Hexagonal ZrRuV from first principles

This crystal was built from ZrRuSi (P-62m) by replacing Si by V.

We optimised the atoms and lattice with plane-wave PBE, keeping the symmetry. For comparison we relaxed it with the machine-learned potential PET-MAD-S 1.6 and r2SCAN.

Computing times, on virtual CPUs of a shared Intel Xeon (Granite Rapids) server
Method | k-points | One run
PBE | 6×6×9 | 1.9 min on 1 CPU
r2SCAN | 6×6×9 | 83 s on 1 CPU
PET-MAD-S 1.6 | n/a | under 1 s on 1 CPU
One run is the wall time to compute the 9-atom cell from scratch, at fixed geometry with those k-points, plus any analysis of its bands, orbitals and charges, which differs between methods.

The density of states is a broadened average over interpolated bands, and can be 20% or more from the value at the Fermi level itself.

data_ZrRuV
_symmetry_space_group_name_H-M 'P-62m'
_symmetry_Int_Tables_number 189
_cell_length_a 6.431
_cell_length_b 6.431
_cell_length_c 4.247
_cell_angle_alpha 90
_cell_angle_beta 90
_cell_angle_gamma 120
loop_
_atom_site_label
_atom_site_fract_x
_atom_site_fract_y
_atom_site_fract_z
V1 0 0 0.5
V2 0.3333 0.6667 0
Zr1 0 0.5526 0.5
Ru1 0 0.2503 0

Property | PBE | PET-MAD-S 1.6 | r2SCAN
Formation energy (eV/atom) | −0.169 | −0.167 | −0.188
Volume per atom (Å³) | 16.90 | 16.84 | 16.73
Bulk modulus (GPa) | n/a | 146 | n/a
Density of states within 0.4 eV of E_F (states/eV per atom) | 1.04 | n/a | 0.94

It has no band gap in PBE, and the states at the Fermi level are mainly V d and Zr d.

At 0 K, PET-MAD-S 1.6 finds it unstable, with imaginary vibration in a supercell of 72 atoms (down to 26i cm⁻¹).